Crystal record: TiRuWN3 (P-6)

TiRuWN3 was modelled from TiNbWN3 (P-6; itself made from NbN by substitution) by replacing Nb by Ru.

Method
Our DFT code relaxed the cell in r2SCAN, with our DFT code's soft PAW datasets, plane waves to 500 eV, Gaussian smearing of 0.1 eV. A copy was also relaxed with PBEsol (our DFT code).

Computing times, on virtual CPUs of a shared AMD EPYC server
Method | k-points | One run
r2SCAN (our DFT code) | 8×8×13 | 32 s on 1 CPU
PBEsol (our DFT code) | 8×8×13 | 27 s on 1 CPU
MS-B86bl (VASP) | 8×8×13 | not given
HSE06 (our DFT code) | 7×7×11 | 35 s on 4 CPUs
One run is the wall time to compute the 6-atom cell from scratch, at fixed geometry with those k-points, plus any analysis of its bands, orbitals and charges, which differs between methods.

A machine-learned potential finds that this structure, once disturbed, distorts and gains at least 81 meV per atom. The plasma energy is the unscreened one, from the bands' slopes on the Fermi surface, which was sampled on a fine grid of its own, and not on the k-mesh. It is not the plasmon's energy, which is shifted by transitions between bands. Among metals that have been measured, Drude fits to optical data mostly come within 10% of such values for simple and noble metals. They are up to about 40% lower for transition metals and their compounds, and lower still for strongly correlated ones. The mean over directions is a root mean square. Spin-orbit coupling can matter with W: in tests on metals with 5d elements, it lowered the plasma energy by 5% typically and 17% at most. The product ρλ of resistivity and mean free path follows from the Fermi surface alone, which was sampled on a fine grid of its own, and not on the k-mesh. It assumes one mean free path λ for all electrons, and gives neither ρ nor λ by itself. The smaller it is, the less resistivity a thin film's or wire's surfaces add. As a guide to real films it is rough: among metals that have been measured, fits to resistivity against thickness match it for some, and are larger for most, at times tenfold. The mean over directions is a harmonic one, and can be far from the value in any one direction: here the values in the basal plane and along c differ by a factor of up to 2.7. Spin-orbit coupling can matter with W: in tests on W and Pt, it raised ρλ by 10 to 25%.

Properties
Property | r2SCAN | PBEsol
Formation energy (eV/atom) | −0.600 | −0.660
Volume per atom (Å³) | 9.85 | 9.68
Drude plasma energy (mean over directions), in eV | 3.60 | 3.62
Resistivity times mean free path, ρλ (mean over directions), in 10⁻¹⁶ Ω m² | 13.6 | 13.5

It has no band gap in r2SCAN. It has none in HSE06 either. MS-B86bl in the program VASP disagrees on the formation energy, giving −0.313 eV/atom.

Stability
At 0 K, PBEsol finds it unstable, with imaginary vibration at the zone centre (down to 196i cm⁻¹).

Structure
The crystal is hexagonal, P-6 (No. 174), with a = 4.948 Å, c = 2.787 Å. Its sites are N 3j (0.3590, 0.0027, 0); Ti 1d (1/3, 2/3, 1/2); Ru 1b (0, 0, 1/2); W 1f (2/3, 1/3, 1/2).